Relaxed structures: CaYAgAl

Films of CaYAgAl with (110) faces were cut to different thicknesses. Each has the bulk's composition, and bare surfaces. The in-plane lattice was held at the bulk's, and all atoms relaxed.

The (110) surface of CaYAgAl (F-43m), 5.1 Å film, relaxed in r2SCAN:
8
Lattice="7.322 0 0 0 5.1774 0 0 0 15.5588" pbc="T T F"
Ca 3.616 2.589 6.02
Al 1.454 0 6.553
Ag 5.925 0 6.705
Y 7.31 2.589 7.019
Y 3.649 0 8.54
Ag 2.264 2.589 8.854
Al 5.115 2.589 9.005
Ca 7.277 0 9.538

The (110) surface of CaYAgAl (F-43m), 5.1 Å film, relaxed in PBEsol:
8
Lattice="7.2375 0 0 0 5.1177 0 0 0 15.5588" pbc="T T F"
Ca 3.594 2.559 6.043
Al 1.439 0 6.584
Ag 5.845 0 6.759
Y 7.217 2.559 6.996
Y 3.598 0 8.563
Ag 2.226 2.559 8.8
Al 5.058 2.559 8.974
Ca 7.212 0 9.516

The (110) surface of CaYAgAl (F-43m), 7.7 Å film, relaxed in r2SCAN:
12
Lattice="7.322 0 0 0 5.1774 0 0 0 18.1177" pbc="T T F"
Ca 3.606 2.589 6.242
Al 1.705 0 6.374
Y 0.073 2.589 6.696
Ag 5.555 0 6.802
Ca 0.068 0 9.059
Y 3.558 0 9.059
Ag 2.107 2.589 9.059
Al 5.336 2.589 9.059
Ag 5.555 0 11.316
Y 0.073 2.589 11.422
Al 1.705 0 11.743
Ca 3.606 2.589 11.875

The (110) surface of CaYAgAl (F-43m), 7.7 Å film, relaxed in PBEsol:
12
Lattice="7.2375 0 0 0 5.1177 0 0 0 18.1177" pbc="T T F"
Ca 3.582 2.559 6.263
Al 1.696 0 6.424
Y 0.057 2.559 6.708
Ag 5.488 0 6.823
Ca 0.066 0 9.059
Y 3.524 0 9.059
Ag 2.055 2.559 9.059
Al 5.278 2.559 9.059
Ag 5.488 0 11.294
Y 0.057 2.559 11.41
Al 1.696 0 11.693
Ca 3.582 2.559 11.855

The (110) surface of CaYAgAl (F-43m), 10.2 Å film, relaxed in r2SCAN:
16
Lattice="7.322 0 0 0 5.1774 0 0 0 20.6765" pbc="T T F"
Ca 3.652 2.589 6.13
Al 1.716 0 6.533
Y 0.015 2.589 6.56
Ag 5.596 0 6.823
Ag 2.024 2.589 8.76
Al 5.352 2.589 8.807
Y 3.604 0 9.069
Ca 0.005 0 9.184
Ca 3.666 2.589 11.493
Y 7.265 2.589 11.608
Al 1.691 0 11.869
Ag 5.685 0 11.916
Ag 1.935 2.589 13.853
Y 3.676 0 14.116
Al 5.377 2.589 14.144
Ca 7.313 0 14.547

The (110) surface of CaYAgAl (F-43m), 10.2 Å film, relaxed in PBEsol:
16
Lattice="7.2375 0 0 0 5.1177 0 0 0 20.6765" pbc="T T F"
Ca 3.622 2.559 6.141
Al 1.721 0 6.608
Y 0.008 2.559 6.577
Ag 5.506 0 6.877
Ag 2.002 2.559 8.742
Al 5.281 2.559 8.803
Y 3.566 0 9.119
Ca 0.008 0 9.195
Ca 3.627 2.559 11.481
Y 7.185 2.559 11.558
Al 1.662 0 11.874
Ag 5.621 0 11.934
Ag 1.887 2.559 13.8
Y 3.626 0 14.099
Al 5.34 2.559 14.069
Ca 0.003 0 14.535

The (110) surface of CaYAgAl (F-43m), 12.8 Å film, relaxed in r2SCAN:
20
Lattice="7.322 0 0 0 5.1774 0 0 0 23.2354" pbc="T T F"
Ca 3.631 2.589 6.195
Al 1.646 0 6.41
Y 0.065 2.589 6.6
Ag 5.714 0 6.754
Y 3.599 0 8.901
Al 5.394 2.589 8.923
Ag 1.972 2.589 9.003
Ca 0.001 0 9.196
Al 1.952 0 11.618
Ag 5.258 0 11.618
Ca 3.663 2.589 11.618
Y 7.318 2.589 11.618
Ca 0.001 0 14.039
Ag 1.972 2.589 14.233
Y 3.599 0 14.334
Al 5.394 2.589 14.313
Ag 5.714 0 16.482
Y 0.065 2.589 16.635
Al 1.646 0 16.826
Ca 3.631 2.589 17.041

The (110) surface of CaYAgAl (F-43m), 12.8 Å film, relaxed in PBEsol:
20
Lattice="7.2375 0 0 0 5.1177 0 0 0 23.2354" pbc="T T F"
Ca 3.601 2.559 6.246
Al 1.63 0 6.495
Y 0.043 2.559 6.638
Ag 5.636 0 6.812
Y 3.566 0 8.946
Ag 1.938 2.559 8.998
Al 5.337 2.559 8.955
Ca 0.005 0 9.223
Al 1.921 0 11.618
Ag 5.231 0 11.618
Ca 3.619 2.559 11.618
Y 7.235 2.559 11.618
Ca 0.005 0 14.012
Ag 1.938 2.559 14.237
Y 3.566 0 14.289
Al 5.337 2.559 14.28
Ag 5.636 0 16.424
Y 0.043 2.559 16.598
Al 1.63 0 16.741
Ca 3.601 2.559 16.989
